Crystal record: YZr3Co6Al2 (R3m)

YZr3Co6Al2 was modelled from Sc2Co3Al (R-3m) by replacing Sc by Zr, then replacing 25% of the Zr by Y in an ordered pattern.

The geometry is from r2SCAN (500 eV cutoff) under symmetry constraints. Values from PBEsol and the machine-learned potential PET-OMat-S follow a separate relaxation.

Computing times, on virtual CPUs of a shared AMD EPYC server
Method | k-points | One run
r2SCAN | 7×7×7 | 2.1 min on 1 CPU
PBEsol | 7×7×7 | 77 s on 1 CPU
r2SCAN+rVV10 | 7×7×7 | 74 s on 1 CPU
PET-OMat-S | n/a | under 1 s on 1 CPU
One run is the wall time to compute the 12-atom cell from scratch, at fixed geometry with those k-points, plus any analysis of its bands, orbitals and charges, which differs between methods.

The properties listed below are for a state with no moment on Co. The density of states is a broadened average over interpolated bands, and can be 20% or more from the value at the Fermi level itself.

Property | Method and value
Formation energy (eV/atom) | r2SCAN gives −0.257, PBEsol gives −0.401, PET-OMat-S gives −0.403
Volume per atom (Å³) | r2SCAN gives 14.54, PBEsol gives 14.26, PET-OMat-S gives 14.75
Bulk modulus (GPa) | PBEsol gives 160, PET-OMat-S gives 147
Density of states within 0.4 eV of E_F (states/eV per atom) | r2SCAN gives 0.98, PBEsol gives 1.08
Shear modulus (GPa) | PBEsol gives 67, PET-OMat-S gives 64
Debye temperature from elasticity (K) | PBEsol gives 411, PET-OMat-S gives 404

It has no band gap in r2SCAN, and the states at the Fermi level are mainly Co d and Zr d.

At 0 K, r2SCAN finds no imaginary vibration at the zone centre. Its r2SCAN energy of mixing from Zr2Co3Al and Y2Co3Al in the R-3m structure is +20 meV/atom.

Trigonal, R3m (No. 160, hexagonal axes), with a = 5.107 Å, c = 23.167 Å
Al 3a (0, 0, 0.0008), 3a (0, 0, 0.5012)
Y 3a (0, 0, 0.8114)
Zr 3a (0, 0, 0.3118), 3a (0, 0, 0.6857), 3a (0, 0, 0.1879)
Co 9b (0.0007, 0.5004, 0.2519), 9b (0.1693, 0.3385, 0.0818)